Computed properties of Al3B5N4P4 (Cm)

The starting structure is that of BN (P6_3/mmc), with 3/8 of the B replaced by Al and 1/2 of the N replaced by P in one ordered arrangement.

Method
Structure relaxed by PBE+D3(BJ) in the program VASP.

Computing times, on virtual CPUs of a shared server
Method | k-points | One run
PBE+D3(BJ) (VASP) | 11×11×3 | 3 min on 6 CPUs
LAK (VASP) | 11×11×3 | 11 min on 6 CPUs
One run is the wall time to compute the 16-atom cell from scratch, at fixed geometry with those k-points, plus any analysis of its bands, orbitals and charges, which differs between methods.

The density of states is a broadened average over interpolated bands, and can be 20% or more from the value at the Fermi level itself. The formation energy's elemental references include orthorhombic P.

Structure
data_Al3B5N4P4
_symmetry_space_group_name_H-M 'Cm'
_symmetry_Int_Tables_number 8
_cell_length_a 12.385
_cell_length_b 2.807
_cell_length_c 11.128
_cell_angle_alpha 90
_cell_angle_beta 104.99
_cell_angle_gamma 90
loop_
_atom_site_label
_atom_site_fract_x
_atom_site_fract_y
_atom_site_fract_z
B1 0.3876 0 0.2338
B2 0.6354 0 0.2979
B3 0.8901 0 0.4245
B4 0.1867 0 0.4932
B5 0.2839 0 0.8178
N1 0.3679 0 0.0988
N2 0.8937 0 0.2974
N3 0.6563 0 0.4292
N4 0.8224 0 0.8659
Al1 0.5207 0 0.6989
Al2 0.934 0 0.0257
Al3 0.2122 0 0.026
P1 0.559 0 0.9171
P2 0.1172 0 0.1896
P3 0.3673 0 0.5207
P4 0.1657 0 0.6635

Properties
Method | Formation energy (eV/atom) | Volume per atom (Å³) | Density of states within 0.4 eV of E_F (states/eV per atom)
PBE+D3(BJ) | −0.370 | 11.68 | 0.14

It has no band gap in PBE+D3(BJ).